Sn2BiSbSe4S (Cm)

Sn2BiSbSe4S was derived from Sn2BiSbSe5 (Cm; itself made from Ge2Sb2Te5 by substitution) by replacing 20% of the Se by S in an ordered pattern.

Method
We optimised the atoms and lattice with plane-wave r2SCAN in VASP, keeping the symmetry. For comparison we relaxed it with PBEsol (VASP) and the machine-learned potential PET-OMAD-S+D3(BJ).

Computing times, on virtual CPUs of a shared Intel Xeon server
Method | k-points | One run
r2SCAN (VASP) | 5×5×4 | not given
r2SCAN (GPAW) | 5×5×4 | 13 min on 4 CPUs
PBEsol (VASP) | 5×5×4 | not given
r2SCAN-L (VASP) | 5×5×4 | not given
PBE0 (VASP) | 3×3×2 | not given
HSE06 (VASP) | 3×3×2 | not given
PET-OMAD-S+D3(BJ) | n/a | under 1 s on 1 CPU
One run is the wall time to compute the 9-atom cell from scratch, at fixed geometry with those k-points, plus any analysis of its bands, orbitals and charges, which differs between methods.

A machine-learned potential finds that this structure, once disturbed, distorts and gains at least 9 meV per atom. The formation energy's elemental references include the S8 molecule.

Properties
Formation energy (eV/atom): r2SCAN gives −0.331, PBEsol gives −0.331, PET-OMAD-S+D3(BJ) gives −0.355
Volume per atom (Å³): r2SCAN gives 28.94, PBEsol gives 27.55, PET-OMAD-S+D3(BJ) gives 26.05

It has no band gap in r2SCAN.

Stability
At 0 K, PET-OMAD-S+D3(BJ) finds it unstable, with imaginary vibration at the zone centre (down to 70i cm⁻¹).

Structure
Monoclinic, Cm (No. 8), with a = 13.312 Å, b = 5.861 Å, c = 9.412 Å, β = 134.8°
S 2a (0.6181, 0, 0.812)
Se 2a (0.7989, 0, 0.395), 2a (0.9919, 0, 0.989), 2a (0.1891, 0, 0.603), 2a (0.3823, 0, 0.167)
Sn 2a (0.5160, 0, 0.023), 2a (0.7164, 0, 0.628)
Sb 2a (0.1023, 0, 0.786)
Bi 2a (0.8850, 0, 0.196)

Sn has 1 S at 2.81 to 3.09 and 5 Se at 2.72 to 3.38 Å; Bi has 1 S at 2.75 and 5 Se at 2.79 to 3.12 Å; Sb has 2 S at 2.94 and 4 Se at 2.66 to 3.13 Å.